Relaxed structures: Sn3Ge5

One point defect at a time was put into Sn3Ge5: Sn-on-Ge antisite (site 3 of 5); Sn-on-Ge antisite (site 4 of 5); Sn vacancy (site 1 of 3). The perfect cell has 32 atoms. Its lattice was held, and the atoms relaxed.

Sn3Ge5 (P3m1), relaxed in PBE (GPAW):
{"group": "P3m1", "cell": {"a": 4.307, "c": 14.136}, "sites": [["Ge", "1a", 0, 0, 0.097], ["Ge", "1a", 0, 0, 0.407], ["Ge", "1b", "1/3", "2/3", 0.1493], ["Ge", "1c", "2/3", "1/3", 0.6628], ["Ge", "1c", "2/3", "1/3", 0.8401], ["Sn", "1a", 0, 0, 0.5956], ["Sn", "1a", 0, 0, 0.9071], ["Sn", "1b", "1/3", "2/3", 0.3411]]}

A neutral Sn-on-Ge antisite (site 3 of 5) in Sn3Ge5 (P3m1), 32-atom cell, relaxed in PBE (GPAW):
{"group": "P3m1", "cell": {"a": 8.614, "c": 14.136}, "sites": [["Ge", "1a", 0, 0, 0.1476], ["Ge", "1b", "1/3", "2/3", 0.5928], ["Ge", "1b", "1/3", "2/3", 0.9038], ["Ge", "1c", "2/3", "1/3", 0.8503], ["Ge", "3d", 0.167, 0.334, 0.8511], ["Ge", "3d", 0.3347, 0.1673, 0.5954], ["Ge", "3d", 0.3353, 0.1677, 0.9017], ["Ge", "3d", 0.5001, 0.0001, 0.1602], ["Ge", "3d", 0.5001, 0.0001, 0.3377], ["Sn", "1a", 0, 0, 0.3339], ["Sn", "1b", "1/3", "2/3", 0.0937], ["Sn", "1b", "1/3", "2/3", 0.4047], ["Sn", "1c", "2/3", "1/3", 0.661], ["Sn", "3d", 0.1671, 0.3343, 0.6593], ["Sn", "3d", 0.3372, 0.1686, 0.0907], ["Sn", "3d", 0.3442, 0.1721, 0.408]]}

A neutral Sn-on-Ge antisite (site 4 of 5) in Sn3Ge5 (P3m1), 32-atom cell, relaxed in PBE (GPAW):
{"group": "P3m1", "cell": {"a": 8.614, "c": 14.136}, "sites": [["Ge", "1b", "1/3", "2/3", 0.1623], ["Ge", "1b", "1/3", "2/3", 0.3377], ["Ge", "1c", "2/3", "1/3", 0.5936], ["Ge", "1c", "2/3", "1/3", 0.903], ["Ge", "3d", 0.0013, 0.5006, 0.8512], ["Ge", "3d", 0.1679, 0.3358, 0.591], ["Ge", "3d", 0.1728, 0.3456, 0.9058], ["Ge", "3d", 0.3337, 0.1669, 0.1597], ["Ge", "3d", 0.3338, 0.1669, 0.3371], ["Sn", "1a", 0, 0, 0.6503], ["Sn", "1a", 0, 0, 0.8506], ["Sn", "1c", "2/3", "1/3", 0.0927], ["Sn", "1c", "2/3", "1/3", 0.4049], ["Sn", "3d", 0.0004, 0.5002, 0.659], ["Sn", "3d", 0.1671, 0.3341, 0.4032], ["Sn", "3d", 0.1677, 0.3355, 0.0946]]}

A neutral Sn vacancy (site 1 of 3) in Sn3Ge5 (P3m1), 32-atom cell, spin-polarized, relaxed in PBE (GPAW):
{"group": "P3m1", "cell": {"a": 8.614, "c": 14.136}, "sites": [["Ge", "1a", 0, 0, 0.5566], ["Ge", "1a", 0, 0, 0.9042], ["Ge", "1b", "1/3", "2/3", 0.8498], ["Ge", "1c", "2/3", "1/3", 0.1646], ["Ge", "1c", "2/3", "1/3", 0.3434], ["Ge", "3d", 0.0002, 0.5001, 0.9025], ["Ge", "3d", 0.1497, 0.2994, 0.3456], ["Ge", "3d", 0.1672, 0.3345, 0.1675], ["Ge", "3d", 0.33, 0.165, 0.8495], ["Ge", "3d", 0.5024, 0.0048, 0.5926], ["Sn", "1a", 0, 0, 0.0953], ["Sn", "1b", "1/3", "2/3", 0.6563], ["Sn", "3d", 0.0067, 0.5034, 0.4022], ["Sn", "3d", 0.3168, 0.1584, 0.6529], ["Sn", "3d", 0.5008, 0.0015, 0.0958]]}
